Computed properties of CsTaTeO6 (P312)

CsTaTeO6 was derived from FrNbTeO6 (P312; itself a constructed crystal) by replacing Fr by Cs, then replacing Nb by Ta.

How was it computed?
The geometry is from r2SCAN (our DFT code, 500 eV cutoff) under symmetry constraints. Single-point runs followed with the hybrid HSE06 (VASP).

Computing times, on virtual CPUs of a shared AMD EPYC server
Method | k-points | One run
r2SCAN (our DFT code) | 5×5×4 | 42 s on 1 CPU
r2SCAN+rVV10 (our DFT code) | 5×5×4 | 23 s on 1 CPU
DD-PBE0 (our DFT code) | 3×3×2 | 57 s on 1 CPU
HSE06 (VASP) | 3×3×3 | not given
RPA@r2SCAN (VASP) | n/a | not given
One run is the wall time to compute the 9-atom cell from scratch, at fixed geometry with those k-points, plus any analysis of its bands, orbitals and charges, which differs between methods. One run of DD-PBE0 (our DFT code) leaves out the run for its permittivity. Semilocal runs correct the energies, forces and stresses of HSE06 (VASP) for a coarse k-mesh, and a single run's time leaves them out. The RPA's time for a cell covers about twenty starts of its program, on the primitive cell and several k-meshes, which count as one run.

Spin-orbit coupling is left out of the properties listed below, though the crystal holds Te. The HSE06 k-mesh is coarse, which can put its gap about 0.05 eV off.

Where are the atoms?
The crystal is trigonal (P312). Its primitive cell in JSON:
{"lattice_angstrom": [[4.6042, 2.6582, 0.0], [-4.6042, 2.6582, 0.0], [0.0, 0.0, 6.7338]], "species": ["O", "O", "O", "O", "O", "O", "Ta", "Te", "Cs"], "fractional": [[0.4001, 0.0085, 0.6632], [0.9915, 0.3916, 0.6632], [0.6084, 0.5999, 0.6632], [0.9915, 0.5999, 0.3368], [0.6084, 0.0085, 0.3368], [0.4001, 0.3916, 0.3368], [0.3333, 0.6667, 0.5], [0.6667, 0.3333, 0.5], [0.0, 0.0, 0.0]]}

What does the calculation predict?
Property | Method and value
Band gap (eV) | r2SCAN gives 2.79, HSE06 gives 3.80
Formation energy (eV/atom) | r2SCAN gives −2.065
Volume per atom (Å³) | r2SCAN gives 18.31
Mean static permittivity | r2SCAN gives 8.7

In r2SCAN the gap is direct; the valence edge is mainly O p; the conduction edge is mainly Ta d, O p and Te s. The hybrid DD-PBE0 in our DFT code disagrees on the band gap, giving 5.29 eV. Local-orbital PBEsol in the program CP2K disagrees on the band gap, giving 1.67 eV.

What has been measured?
A sample of this composition has been made, with a cell that fits Fd-3m (Riebesell et al., 2024).

What is known of its stability?
At 0 K, r2SCAN finds no imaginary vibration at the zone centre. The RPA's numerical error is about 5 meV per atom in a crystal with a clear gap and 15 in one without, or at times three times that, so it doesn't resolve smaller differences. In RPA@r2SCAN (VASP), at the r2SCAN geometry, this crystal's formation energy from the elements is −2.053 eV/atom.